Relaxed structures: Bi2FeAlO6

Hydrostatic pressure was applied to Bi2FeAlO6. The atoms and the lattice relaxed at each pressure.

Bi2FeAlO6 (P4/mmm), at 3 GPa, spin-polarized, relaxed in PBE (VASP):
{"group": "P4/mmm", "cell": {"a": 3.786, "c": 7.668}, "sites": [["Al", "1b", 0, 0, 0.5], ["Bi", "2h", 0.5, 0.5, 0.2518], ["Fe", "1a", 0, 0, 0], ["O", "2e", 0, 0.5, 0.5], ["O", "2f", 0, 0.5, 0], ["O", "2g", 0, 0, 0.2541]]}

Bi2FeAlO6 (P4/mmm), at 6 GPa, spin-polarized, relaxed in PBE (VASP):
{"group": "P4/mmm", "cell": {"a": 3.769, "c": 7.624}, "sites": [["Al", "1b", 0, 0, 0.5], ["Bi", "2h", 0.5, 0.5, 0.2517], ["Fe", "1a", 0, 0, 0], ["O", "2e", 0, 0.5, 0.5], ["O", "2f", 0, 0.5, 0], ["O", "2g", 0, 0, 0.254]]}

Bi2FeAlO6 (P4/mmm), at 12 GPa, spin-polarized, relaxed in PBE (VASP):
{"group": "P4/mmm", "cell": {"a": 3.738, "c": 7.535}, "sites": [["Al", "1b", 0, 0, 0.5], ["Bi", "2h", 0.5, 0.5, 0.2511], ["Fe", "1a", 0, 0, 0], ["O", "2e", 0, 0.5, 0.5], ["O", "2f", 0, 0.5, 0], ["O", "2g", 0, 0, 0.2534]]}
